Relaxed structures: BaAu12

One point defect at a time was put into BaAu12: Au vacancy (site 2 of 6); Au vacancy (site 4 of 6); He interstitial. The perfect cell has 26 atoms. Its lattice was held, and the atoms relaxed.

BaAu12 (C2/m), relaxed in PBEsol:
{"group": "C2/m", "cell": {"a": 10.939, "b": 9.399, "c": 5.622, "beta": 120.8}, "sites": [["Au", "4e", 0.25, 0.25, 0], ["Au", "4f", 0.25, 0.25, 0.5], ["Au", "4g", 0, 0.352, 0], ["Au", "4h", 0, 0.2217, 0.5], ["Au", "4i", 0.1481, 0.5, 0.6482], ["Au", "4i", 0.2217, 0, 0.7214], ["Ba", "2a", 0, 0, 0]]}

A neutral Au vacancy (site 2 of 6) in BaAu12 (C2/m), 26-atom cell, relaxed in PBEsol:
25
Lattice="4.6949 4.6994 -2.8056 4.6949 -4.6994 -2.8056 -4.7075 4.6994 -8.4385" pbc="T T T"
Au 4.684 2.593 -11.256
Au 2.614 4.742 -11.301
Au -0.117 3.341 -10.993
Au 2.273 7.062 -9.95
Au 2.338 2.341 -9.851
Au 2.11 -0.012 -8.454
Au -0.075 2.067 -8.473
Au -1.415 4.628 -8.55
Au 1.376 4.707 -8.422
Au 4.709 1.406 -8.345
Au 2.341 2.35 -7.025
Au -0.027 3.293 -5.704
Ba -0.006 0 -5.622
Au 3.306 -0.008 -5.627
Au 4.758 2.632 -5.576
Au 2.572 4.712 -5.596
Au 6.097 0.071 -5.5
Au -2.354 2.35 -4.219
Au 2.345 2.359 -4.199
Au 2.409 -2.362 -4.1
Au 4.799 1.358 -3.057
Au -0.002 2.107 -2.793
Au 2.068 -0.043 -2.749
Au 2.347 2.35 -1.403
Ba 0 0 0

A neutral Au vacancy (site 4 of 6) in BaAu12 (C2/m), 26-atom cell, relaxed in PBEsol:
25
Lattice="4.6949 4.6994 -2.8056 4.6949 -4.6994 -2.8056 -4.7075 4.6994 -8.4385" pbc="T T T"
Au 4.687 2.624 -11.23
Au 2.614 4.715 -11.232
Au 2.352 2.358 -9.819
Au 7.024 2.353 -9.825
Au 2.042 -0.009 -8.428
Au 4.689 1.134 -8.428
Au -0.013 2.136 -8.431
Au -1.391 4.711 -8.374
Au 1.395 4.7 -8.364
Au -2.356 2.358 -7.016
Au 2.353 2.353 -7.031
Au 7.025 2.358 -7.036
Au 3.287 0.001 -5.686
Au 6.073 0.012 -5.676
Ba -0.006 0.054 -5.622
Au 4.69 2.624 -5.625
Au 2.64 4.69 -5.622
Au 7.051 -2.333 -4.212
Au 2.344 2.358 -4.228
Au 4.695 -1.399 -2.806
Au 2.068 0.015 -2.818
Au 4.695 1.373 -2.806
Au 0 2.136 -2.813
Ba 4.695 4.696 -2.806
Au 2.339 -2.333 -1.399

A neutral He interstitial in BaAu12 (C2/m), 26-atom cell, relaxed in PBEsol:
27
Lattice="4.6949 4.6994 -2.8056 4.6949 -4.6994 -2.8056 -4.7075 4.6994 -8.4385" pbc="T T T"
Au 2.964 4.602 -11.39
Au 2.543 2.179 -9.873
Au 1.228 4.596 -9.297
Au 0.076 2.049 -8.638
Au -1.525 4.602 -8.648
Au 0.076 7.159 -8.641
Ba 4.602 4.586 -8.46
Au 2.081 -0.101 -8.414
Au 4.611 1.292 -8.03
Au -2.166 2.318 -7.078
He 0.404 4.63 -7.137
Au 2.204 2.327 -7.013
Au 6.981 2.277 -7.031
Au 2.208 6.88 -7.016
Au 3.247 -0.096 -5.665
Au 4.631 2.628 -5.559
Au 6.01 -0.095 -5.529
Au 2.586 4.606 -5.532
Au -0.076 3.154 -5.295
Au 2.291 2.237 -4.219
Au 7.025 2.224 -4.248
Au 4.649 -1.488 -2.972
Au 4.654 1.306 -2.964
Au 2.014 -0.093 -2.866
Ba 4.704 4.61 -2.861
Au -0.065 1.902 -2.767
Au 2.326 2.283 -1.436
